Relaxed structures: HfZrN2

The amount of Ti in HfZrN2 was varied, by putting it in place of one Zr atom (site 3 of 3) in cells of 36 and 24 atoms. In each cell the atoms and the lattice relaxed.

HfZrN2 (P3m1), relaxed in PBE (VASP):
{"group": "P3m1", "cell": {"a": 3.226, "c": 15.858}, "sites": [["Hf", "1b", "1/3", "2/3", 0.4162], ["Hf", "1c", "2/3", "1/3", 0.0841], ["Hf", "1c", "2/3", "1/3", 0.5831], ["N", "1a", 0, 0, 0.0041], ["N", "1a", 0, 0, 0.4997], ["N", "1b", "1/3", "2/3", 0.1633], ["N", "1b", "1/3", "2/3", 0.662], ["N", "1c", "2/3", "1/3", 0.3381], ["N", "1c", "2/3", "1/3", 0.8328], ["Zr", "1a", 0, 0, 0.2511], ["Zr", "1a", 0, 0, 0.7494], ["Zr", "1b", "1/3", "2/3", 0.9161]]}

Ti substituting for Zr (site 3 of 3) in HfZrN2 (P3m1), 11.1% Ti, relaxed in PBE (VASP):
{"group": "P31m", "cell": {"a": 5.57, "c": 15.789}, "sites": [["Hf", "1a", 0, 0, 0.5837], ["Hf", "2b", "1/3", "2/3", 0.5836], ["Hf", "3c", 0, 0.3316, 0.9178], ["Hf", "3c", 0, 0.3326, 0.4161], ["N", "1a", 0, 0, 0.3359], ["N", "1a", 0, 0, 0.8384], ["N", "2b", "1/3", "2/3", 0.3364], ["N", "2b", "1/3", "2/3", 0.8383], ["N", "3c", 0, 0.3273, 0.1641], ["N", "3c", 0, 0.3335, 0.6625], ["N", "3c", 0, 0.6665, 0.4996], ["N", "3c", 0, 0.6716, 0.9989], ["Ti", "1a", 0, 0, 0.0849], ["Zr", "2b", "1/3", "2/3", 0.0839], ["Zr", "3c", 0, 0.667, 0.75], ["Zr", "3c", 0, 0.6684, 0.2485]]}

Ti substituting for Zr (site 3 of 3) in HfZrN2 (P3m1), 16.7% Ti, relaxed in PBE (VASP):
24
Lattice="3.2094 0 0 -1.6047 2.7794 0 0 0 31.4992" pbc="T T T"
N 0 0 0.081
Hf 1.605 0.926 1.357
N 0 1.853 2.618
Zr 0 0 4.011
N 1.605 0.926 5.399
Hf 0 1.853 6.651
N 0 0 7.977
Hf 1.605 0.926 9.291
N 0 1.853 10.564
Zr 0 0 11.962
N 1.605 0.926 13.274
Ti 0 1.853 14.407
N 0 0 15.664
Hf 1.605 0.926 16.921
N 0 1.853 18.185
Zr 0 0 19.588
N 1.605 0.926 20.971
Hf 0 1.853 22.217
N 0 0 23.545
Hf 1.605 0.926 24.872
N 0 1.853 26.132
Zr 0 0 27.525
N 1.605 0.926 28.85
Zr 0 1.853 30.177
